CdHg6S7 (R3m)

CdHg6S7 was built from CdZn6Te7 (R3m; itself made from ZnTe by substitution) by replacing Te by S, then replacing Zn by Hg.

Method
We optimised the atoms and lattice with plane-wave r2SCAN in our DFT code, keeping the symmetry. For comparison we relaxed it with the hybrid HSE06 (our DFT code) and PBEsol (our DFT code).

Computing times, on virtual CPUs of a shared Intel Xeon server
Method | k-points | One run
r2SCAN (our DFT code) | 6×6×6 | 2.6 min on 4 CPUs
PBEsol (our DFT code) | 6×6×6 | 3.2 min on 2 CPUs
r2SCAN+rVV10+SOC (our DFT code) | 6×6×6 | 5.9 min on 6 CPUs
mBEEF (VASP) | 6×6×6 | not given
HISS (our DFT code) | 4×4×4 | 2.7 min on 8 CPUs
HSE06 (our DFT code) | 4×4×4 | 2.5 min on 8 CPUs
One run is the wall time to compute the 14-atom cell from scratch, at fixed geometry with those k-points, plus any analysis of its bands, orbitals and charges, which differs between methods. Semilocal runs correct the energies, forces and stresses of HISS (our DFT code) and HSE06 (our DFT code) for a coarse k-mesh, and a single run's time leaves them out.

Spin-orbit coupling is left out of the properties listed below, though the crystal holds Hg. The formation energy's elemental references include the S8 molecule. The HSE06 k-mesh is coarse, which can put its gap about 0.1 eV off.

Properties
Band gap (eV): r2SCAN gives 0.00, HSE06 gives 0.54, PBEsol gives 0.00
Formation energy (eV/atom): r2SCAN gives −0.312, HSE06 gives −0.326, PBEsol gives −0.262
Volume per atom (Å³): r2SCAN gives 25.95, HSE06 gives 25.89, PBEsol gives 25.27
Bulk modulus (GPa): PBEsol gives 60
Harmonic-mean electron mass (m_e): HSE06 gives 0.056

It has no band gap in r2SCAN. The hybrid HISS in our DFT code disagrees on the band gap, giving 0.98 eV.

Stability
At 0 K, r2SCAN finds no imaginary vibration at the zone centre.

Structure
data_CdHg6S7
_symmetry_space_group_name_H-M 'R3m'
_symmetry_Int_Tables_number 160
_cell_length_a 4.189
_cell_length_b 4.189
_cell_length_c 71.733
_cell_angle_alpha 90
_cell_angle_beta 90
_cell_angle_gamma 120
loop_
_atom_site_label
_atom_site_fract_x
_atom_site_fract_y
_atom_site_fract_z
Hg1 0 0 0.3568
Hg2 0 0 0.0712
Hg3 0 0 0.7857
Hg4 0 0 0.5001
Hg5 0 0 0.2145
Hg6 0 0 0.9288
Cd1 0 0 0.643
S1 0 0 0.0355
S2 0 0 0.7499
S3 0 0 0.4643
S4 0 0 0.1787
S5 0 0 0.8931
S6 0 0 0.6075
S7 0 0 0.321